Crystal record: KAg2TaS4 (I-42m)

This crystal was modelled from KAg2SbS4 (I-42m) by replacing Sb by Ta.

How was it computed?
The geometry is from PBE (VASP, 450 eV cutoff) under symmetry constraints. Single-point runs followed with SCAN (GPAW). Values from the machine-learned potential PET-OMAD-S follow a separate relaxation.

Computing times, on virtual CPUs of a shared server
Method | k-points | One run
PBE (VASP) | 5×5×5 | not given
SCAN (GPAW) | 5×5×5 | 4.5 min on 4 CPUs
PET-OMAD-S | n/a | under 1 s on 1 CPU
One run is the wall time to compute the 8-atom cell from scratch, at fixed geometry with those k-points, plus any analysis of its bands, orbitals and charges, which differs between methods.

The formation energy's elemental references include the S8 molecule.

Where are the atoms?
The crystal is tetragonal (I-42m). Its primitive cell in fractional coordinates:
a, b, c = 6.683, 6.683, 6.683 Å; α, β, γ = 120.52°, 120.52°, 89.1°
S 0.8397 0.4424 0
S 0.5576 0.5576 0.3973
S 0.1603 0.1603 0.6027
S 0.4424 0.8397 0
K 0 0 0
Ag 0.25 0.75 0.5
Ag 0.75 0.25 0.5
Ta 0.5 0.5 0

K has 4 S at 3.13 Å; Ta has 4 S at 2.30 Å; Ag has 4 S at 2.61 Å.

What is known of its stability?
At 0 K, PBE finds no imaginary vibration at the zone centre, though PET-OMAD-S finds it unstable, with imaginary vibration at the zone centre (down to 41i cm⁻¹).

What does the calculation predict?
Property | Method and value
Band gap (eV) | PBE gives 1.26, SCAN gives 1.49
Formation energy (eV/atom) | PBE gives −0.721, PET-OMAD-S gives −0.699
Volume per atom (Å³) | PBE gives 26.17, PET-OMAD-S gives 24.08
Bulk modulus (GPa) | PBE gives 32
Harmonic-mean electron mass (m_e) | PBE gives 0.530
Shear modulus (GPa) | PBE gives 7

In PBE the gap is nearly direct; the valence edge is mainly S p and Ag d; the conduction edge is mainly Ta d. Local-orbital vdW-DF-C09 in the program SIESTA has no result, as it relaxes the crystal to another structure.